Relaxed structures: Mg4RhCu3

In Mg4RhCu3, one Rh atom in 4 was replaced by Fe or Au. All runs used one cell of 32 atoms, in which the atoms and the lattice relaxed.

Mg4RhCu3 (P4/mmm), relaxed in PBEsol:
{"group": "P4/mmm", "cell": {"a": 4.391, "c": 6.187}, "sites": [["Cu", "1b", 0, 0, 0.5], ["Cu", "1c", 0.5, 0.5, 0], ["Cu", "1d", 0.5, 0.5, 0.5], ["Mg", "4i", 0, 0.5, 0.2475], ["Rh", "1a", 0, 0, 0]]}

Mg4RhCu3 (P4/mmm), relaxed in r2SCAN+rVV10:
{"group": "P4/mmm", "cell": {"a": 4.387, "c": 6.184}, "sites": [["Cu", "1b", 0, 0, 0.5], ["Cu", "1c", 0.5, 0.5, 0], ["Cu", "1d", 0.5, 0.5, 0.5], ["Mg", "4i", 0, 0.5, 0.2475], ["Rh", "1a", 0, 0, 0]]}

Mg4RhCu3 (P4/mmm), relaxed in HSE06:
{"group": "P4/mmm", "cell": {"a": 4.441, "c": 6.255}, "sites": [["Cu", "1b", 0, 0, 0.5], ["Cu", "1c", 0.5, 0.5, 0], ["Cu", "1d", 0.5, 0.5, 0.5], ["Mg", "4i", 0, 0.5, 0.2445], ["Rh", "1a", 0, 0, 0]]}

Mg4RhCu3 (P4/mmm), relaxed in HSE12:
{"group": "P4/mmm", "cell": {"a": 4.443, "c": 6.245}, "sites": [["Cu", "1b", 0, 0, 0.5], ["Cu", "1c", 0.5, 0.5, 0], ["Cu", "1d", 0.5, 0.5, 0.5], ["Mg", "4i", 0, 0.5, 0.2441], ["Rh", "1a", 0, 0, 0]]}

Fe substituting for Rh in Mg4RhCu3 (P4/mmm), 1 in 4, spin-polarized, relaxed in r2SCAN:
{"group": "I4/mmm", "cell": {"a": 8.752, "c": 12.634}, "sites": [["Cu", "4d", 0, 0.5, 0.25], ["Cu", "4e", 0, 0, 0.2533], ["Cu", "8f", 0.25, 0.25, 0.25], ["Cu", "8h", 0.2473, 0.2473, 0], ["Fe", "2a", 0, 0, 0], ["Mg", "16n", 0, 0.2504, 0.3777], ["Mg", "16n", 0, 0.2524, 0.1265], ["Rh", "2b", 0, 0, 0.5], ["Rh", "4c", 0, 0.5, 0]]}

Fe substituting for Rh in Mg4RhCu3 (P4/mmm), 1 in 4, spin-polarized, relaxed in PBEsol:
{"group": "I4/mmm", "cell": {"a": 8.788, "c": 12.374}, "sites": [["Cu", "4d", 0, 0.5, 0.25], ["Cu", "4e", 0, 0, 0.2505], ["Cu", "8f", 0.25, 0.25, 0.25], ["Cu", "8h", 0.2489, 0.2489, 0], ["Fe", "2a", 0, 0, 0], ["Mg", "16n", 0, 0.2502, 0.3768], ["Mg", "16n", 0, 0.2512, 0.1245], ["Rh", "2b", 0, 0, 0.5], ["Rh", "4c", 0, 0.5, 0]]}

Fe substituting for Rh in Mg4RhCu3 (P4/mmm), 1 in 4, spin-polarized, relaxed in r2SCAN+rVV10:
{"group": "I4/mmm", "cell": {"a": 8.721, "c": 12.594}, "sites": [["Cu", "4d", 0, 0.5, 0.25], ["Cu", "4e", 0, 0, 0.2532], ["Cu", "8f", 0.25, 0.25, 0.25], ["Cu", "8h", 0.2474, 0.2474, 0], ["Fe", "2a", 0, 0, 0], ["Mg", "16n", 0, 0.2504, 0.3775], ["Mg", "16n", 0, 0.2522, 0.1265], ["Rh", "2b", 0, 0, 0.5], ["Rh", "4c", 0, 0.5, 0]]}

Au substituting for Rh in Mg4RhCu3 (P4/mmm), 1 in 4, relaxed in r2SCAN:
{"group": "I4/mmm", "cell": {"a": 8.826, "c": 12.514}, "sites": [["Au", "2a", 0, 0, 0], ["Cu", "4d", 0, 0.5, 0.25], ["Cu", "4e", 0, 0, 0.2557], ["Cu", "8f", 0.25, 0.25, 0.25], ["Cu", "8h", 0.2471, 0.2471, 0.5], ["Mg", "16n", 0, 0.2504, 0.3768], ["Mg", "16n", 0, 0.2536, 0.1258], ["Rh", "2b", 0, 0, 0.5], ["Rh", "4c", 0, 0.5, 0]]}

Au substituting for Rh in Mg4RhCu3 (P4/mmm), 1 in 4, relaxed in PBEsol:
{"group": "I4/mmm", "cell": {"a": 8.806, "c": 12.464}, "sites": [["Au", "2a", 0, 0, 0], ["Cu", "4d", 0, 0.5, 0.25], ["Cu", "4e", 0, 0, 0.2556], ["Cu", "8f", 0.25, 0.25, 0.25], ["Cu", "8h", 0.2473, 0.2473, 0.5], ["Mg", "16n", 0, 0.2504, 0.3767], ["Mg", "16n", 0, 0.2536, 0.126], ["Rh", "2b", 0, 0, 0.5], ["Rh", "4c", 0, 0.5, 0]]}

Au substituting for Rh in Mg4RhCu3 (P4/mmm), 1 in 4, relaxed in r2SCAN+rVV10:
{"group": "I4/mmm", "cell": {"a": 8.795, "c": 12.47}, "sites": [["Au", "2a", 0, 0, 0], ["Cu", "4d", 0, 0.5, 0.25], ["Cu", "4e", 0, 0, 0.2555], ["Cu", "8f", 0.25, 0.25, 0.25], ["Cu", "8h", 0.2472, 0.2472, 0.5], ["Mg", "16n", 0, 0.2503, 0.3767], ["Mg", "16n", 0, 0.2535, 0.1259], ["Rh", "2b", 0, 0, 0.5], ["Rh", "4c", 0, 0.5, 0]]}

Au substituting for Rh in Mg4RhCu3 (P4/mmm), 1 in 4, relaxed in HSE06:
{"group": "I4/mmm", "cell": {"a": 8.916, "c": 12.597}, "sites": [["Au", "2a", 0, 0, 0], ["Cu", "4d", 0, 0.5, 0.25], ["Cu", "4e", 0, 0, 0.256], ["Cu", "8f", 0.25, 0.25, 0.25], ["Cu", "8h", 0.2475, 0.2475, 0.5], ["Mg", "16n", 0, 0.2501, 0.3785], ["Mg", "16n", 0, 0.2546, 0.1248], ["Rh", "2b", 0, 0, 0.5], ["Rh", "4c", 0, 0.5, 0]]}

Au substituting for Rh in Mg4RhCu3 (P4/mmm), 1 in 4, relaxed in HSE12:
{"group": "I4/mmm", "cell": {"a": 8.919, "c": 12.587}, "sites": [["Au", "2a", 0, 0, 0], ["Cu", "4d", 0, 0.5, 0.25], ["Cu", "4e", 0, 0, 0.2561], ["Cu", "8f", 0.25, 0.25, 0.25], ["Cu", "8h", 0.2476, 0.2476, 0.5], ["Mg", "16n", 0, 0.25, 0.3788], ["Mg", "16n", 0, 0.2548, 0.1246], ["Rh", "2b", 0, 0, 0.5], ["Rh", "4c", 0, 0.5, 0]]}
